Relaxed structures: In6AlP4As3

In In6AlP4As3, every In atom was replaced by Ga or Sb. Each began in the structure of In6AlP4As3, and the atoms and the lattice relaxed within its symmetry.

Ga6AlP4As3 (R3m), held on the lattice of In6AlP4As3, relaxed in PBEsol (VASP):
{"group": "R3m", "cell": {"a": 4.177, "c": 71.745}, "sites": [["Al", "3a", 0, 0, 0.2853], ["As", "3a", 0, 0, 0.035], ["As", "3a", 0, 0, 0.18], ["As", "3a", 0, 0, 0.464], ["Ga", "3a", 0, 0, 0.1433], ["Ga", "3a", 0, 0, 0.4273], ["Ga", "3a", 0, 0, 0.5723], ["Ga", "3a", 0, 0, 0.7142], ["Ga", "3a", 0, 0, 0.8593], ["Ga", "3a", 0, 0, 0.9984], ["P", "3a", 0, 0, 0.3202], ["P", "3a", 0, 0, 0.6074], ["P", "3a", 0, 0, 0.7492], ["P", "3a", 0, 0, 0.8942]]}
